Relaxed structures: NbMo2Se2Te4

Biaxial strain was applied to NbMo2Se2Te4 in the (0001) plane. Positive strain is tensile. Indices refer to the conventional cell of the ordered crystal (P3m1). The atoms and the rest of the lattice relaxed, so that the only stress is the imposed one.

NbMo2Se2Te4 (P3m1), -1.5% biaxial strain in the (0001) plane, relaxed in r2SCAN+rVV10:
{"group": "P3m1", "cell": {"a": 3.46, "c": 21.362}, "sites": [["Mo", "1a", 0, 0, 0.3468], ["Mo", "1b", "1/3", "2/3", 0.6825], ["Nb", "1a", 0, 0, 0.0002], ["Se", "1b", "1/3", "2/3", 0.0782], ["Se", "1b", "1/3", "2/3", 0.9222], ["Te", "1a", 0, 0, 0.597], ["Te", "1a", 0, 0, 0.7681], ["Te", "1b", "1/3", "2/3", 0.2613], ["Te", "1b", "1/3", "2/3", 0.4323]]}

NbMo2Se2Te4 (P3m1), -1.5% biaxial strain in the (0001) plane, relaxed in rVV10:
{"group": "P3m1", "cell": {"a": 3.512, "c": 21.359}, "sites": [["Mo", "1a", 0, 0, 0.3453], ["Mo", "1b", "1/3", "2/3", 0.6825], ["Nb", "1a", 0, 0, 0.0017], ["Se", "1b", "1/3", "2/3", 0.0809], ["Se", "1b", "1/3", "2/3", 0.9224], ["Te", "1a", 0, 0, 0.5955], ["Te", "1a", 0, 0, 0.7696], ["Te", "1b", "1/3", "2/3", 0.2582], ["Te", "1b", "1/3", "2/3", 0.4323]]}

NbMo2Se2Te4 (P3m1), -3% biaxial strain in the (0001) plane, relaxed in r2SCAN+rVV10:
{"group": "P3m1", "cell": {"a": 3.408, "c": 21.484}, "sites": [["Mo", "1a", 0, 0, 0.3464], ["Mo", "1b", "1/3", "2/3", 0.6829], ["Nb", "1a", 0, 0, 0.0001], ["Se", "1b", "1/3", "2/3", 0.0784], ["Se", "1b", "1/3", "2/3", 0.9219], ["Te", "1a", 0, 0, 0.5969], ["Te", "1a", 0, 0, 0.769], ["Te", "1b", "1/3", "2/3", 0.2604], ["Te", "1b", "1/3", "2/3", 0.4324]]}

NbMo2Se2Te4 (P3m1), -3% biaxial strain in the (0001) plane, relaxed in rVV10:
{"group": "P3m1", "cell": {"a": 3.458, "c": 21.51}, "sites": [["Mo", "1a", 0, 0, 0.3449], ["Mo", "1b", "1/3", "2/3", 0.6829], ["Nb", "1a", 0, 0, 0.0016], ["Se", "1b", "1/3", "2/3", 0.0811], ["Se", "1b", "1/3", "2/3", 0.9222], ["Te", "1a", 0, 0, 0.5955], ["Te", "1a", 0, 0, 0.7705], ["Te", "1b", "1/3", "2/3", 0.2574], ["Te", "1b", "1/3", "2/3", 0.4323]]}

NbMo2Se2Te4 (P3m1), -4.5% biaxial strain in the (0001) plane, relaxed in r2SCAN+rVV10:
{"group": "P3m1", "cell": {"a": 3.355, "c": 21.61}, "sites": [["Mo", "1a", 0, 0, 0.346], ["Mo", "1b", "1/3", "2/3", 0.6833], ["Nb", "1a", 0, 0, 0], ["Se", "1b", "1/3", "2/3", 0.0788], ["Se", "1b", "1/3", "2/3", 0.9215], ["Te", "1a", 0, 0, 0.5968], ["Te", "1a", 0, 0, 0.77], ["Te", "1b", "1/3", "2/3", 0.2594], ["Te", "1b", "1/3", "2/3", 0.4326]]}

NbMo2Se2Te4 (P3m1), -4.5% biaxial strain in the (0001) plane, relaxed in rVV10:
{"group": "P3m1", "cell": {"a": 3.405, "c": 21.661}, "sites": [["Mo", "1a", 0, 0, 0.3445], ["Mo", "1b", "1/3", "2/3", 0.6833], ["Nb", "1a", 0, 0, 0.0016], ["Se", "1b", "1/3", "2/3", 0.0814], ["Se", "1b", "1/3", "2/3", 0.9219], ["Te", "1a", 0, 0, 0.5954], ["Te", "1a", 0, 0, 0.7713], ["Te", "1b", "1/3", "2/3", 0.2566], ["Te", "1b", "1/3", "2/3", 0.4324]]}

NbMo2Se2Te4 (P3m1), -4.5% biaxial strain in the (0001) plane, other dimensions held, relaxed in r2SCAN+rVV10:
{"group": "P3m1", "cell": {"a": 3.355, "c": 21.198}, "sites": [["Mo", "1a", 0, 0, 0.3458], ["Mo", "1b", "1/3", "2/3", 0.6829], ["Nb", "1a", 0, 0, 0.0006], ["Se", "1b", "1/3", "2/3", 0.0807], ["Se", "1b", "1/3", "2/3", 0.9207], ["Te", "1a", 0, 0, 0.5949], ["Te", "1a", 0, 0, 0.7711], ["Te", "1b", "1/3", "2/3", 0.2578], ["Te", "1b", "1/3", "2/3", 0.4339]]}

NbMo2Se2Te4 (P3m1), -4.5% biaxial strain in the (0001) plane, other dimensions held, relaxed in rVV10:
{"group": "P3m1", "cell": {"a": 3.405, "c": 21.156}, "sites": [["Mo", "1a", 0, 0, 0.3446], ["Mo", "1b", "1/3", "2/3", 0.6828], ["Nb", "1a", 0, 0, 0.002], ["Se", "1b", "1/3", "2/3", 0.0834], ["Se", "1b", "1/3", "2/3", 0.9206], ["Te", "1a", 0, 0, 0.5932], ["Te", "1a", 0, 0, 0.7727], ["Te", "1b", "1/3", "2/3", 0.2549], ["Te", "1b", "1/3", "2/3", 0.4343]]}
